NbWO4 (P21/c)

NbWO4 was derived from NbIrO4 (P21/c; itself made from IrO2 by substitution) by replacing Ir by W.

How was it computed?
PBE: plane-wave DFT (VASP), gave the structure
MACE-MPA-0: machine-learned potential, relaxed for itself

Computing times, on virtual CPUs of a shared server
Method | k-points | One run
PBE (VASP) | 6×6×6 | 3.1 min on 2 CPUs
r2SCAN (VASP) | 6×6×6 | 2.5 min on 4 CPUs
HSEsol (VASP) | 3×3×3 | 6.2 min on 6 CPUs
MACE-MPA-0 | n/a | under 1 s on 1 CPU
One run is the wall time to compute the 12-atom cell from scratch, at fixed geometry with those k-points, plus any analysis of its bands, orbitals and charges, which differs between methods.

A machine-learned potential finds that this structure, once disturbed, distorts and gains at least 18 meV per atom. The density of states is a broadened average over interpolated bands, and can be 20% or more from the value at the Fermi level itself.

Where are the atoms?
data_NbWO4
_symmetry_space_group_name_H-M 'P21/c'
_symmetry_Int_Tables_number 14
_cell_length_a 5.027
_cell_length_b 5.064
_cell_length_c 5.057
_cell_angle_alpha 90
_cell_angle_beta 91.18
_cell_angle_gamma 90
loop_
_atom_site_label
_atom_site_fract_x
_atom_site_fract_y
_atom_site_fract_z
O1 0.843 0.3467 0.1469
O2 0.3502 0.3409 0.3371
Nb1 0 0 0
W1 0.5 0 0.5

What does the calculation predict?
Property | Method and value
Formation energy (eV/atom) | PBE gives −1.910
Volume per atom (Å³) | PBE gives 10.73, MACE-MPA-0 gives 11.44
Bulk modulus (GPa) | MACE-MPA-0 gives 193
Density of states within 0.4 eV of E_F (states/eV per atom) | PBE gives 0.94

It has no band gap in PBE, and the states at the Fermi level are mainly W d and Nb d.

What is known of its stability?
At 0 K, MACE-MPA-0 finds it unstable, with imaginary vibration at the zone centre (down to 95i cm⁻¹).